Relaxed structures: CoNiAl2

One point defect at a time was put into CoNiAl2: Al-on-Ni antisite; Co-on-Ni antisite. The perfect cell has 32 atoms. Its lattice was held, and the atoms relaxed.

A neutral Al-on-Ni antisite in CoNiAl2 (Pmma), 32-atom cell, relaxed in PBEsol (VASP) (doubtful: the result may have an error that comes from the set-up or the analysis):
{"group": "Fmm2", "cell": {"a": 8.091, "b": 11.224, "c": 16.217}, "sites": [["Al", "4a", 0, 0, 0.9403], ["Al", "8c", 0, 0.1247, 0.5635], ["Al", "8c", 0, 0.1254, 0.3116], ["Al", "8c", 0, 0.1275, 0.807], ["Al", "8c", 0, 0.129, 0.07], ["Al", "16e", 0.2363, 0.1295, 0.438], ["Al", "16e", 0.2497, 0.1243, 0.6859], ["Co", "4a", 0, 0, 0.1888], ["Co", "4a", 0, 0, 0.686], ["Co", "8b", 0.25, 0.25, 0.063], ["Co", "8c", 0, 0.2494, 0.6879], ["Co", "8d", 0.2454, 0, 0.0603], ["Ni", "4a", 0, 0, 0.438], ["Ni", "8b", 0.25, 0.25, 0.3102], ["Ni", "8c", 0, 0.2371, 0.9392], ["Ni", "8d", 0.2489, 0, 0.8128]]}

A neutral Co-on-Ni antisite in CoNiAl2 (Pmma), 32-atom cell, spin-polarized, relaxed in PBEsol (VASP):
{"group": "Fmm2", "cell": {"a": 8.091, "b": 11.224, "c": 16.217}, "sites": [["Al", "8c", 0, 0.1245, 0.0634], ["Al", "8c", 0, 0.1249, 0.8118], ["Al", "8c", 0, 0.125, 0.312], ["Al", "8c", 0, 0.1252, 0.5637], ["Al", "16e", 0.2489, 0.1247, 0.9385], ["Al", "16e", 0.25, 0.125, 0.186], ["Co", "4a", 0, 0, 0.1886], ["Co", "4a", 0, 0, 0.6866], ["Co", "4a", 0, 0, 0.9374], ["Co", "8b", 0.25, 0.25, 0.0626], ["Co", "8c", 0, 0.2499, 0.1877], ["Co", "8d", 0.249, 0, 0.0622], ["Ni", "4a", 0, 0, 0.4388], ["Ni", "8b", 0.25, 0.25, 0.3112], ["Ni", "8c", 0, 0.2499, 0.9385], ["Ni", "8d", 0.2483, 0, 0.8121]]}
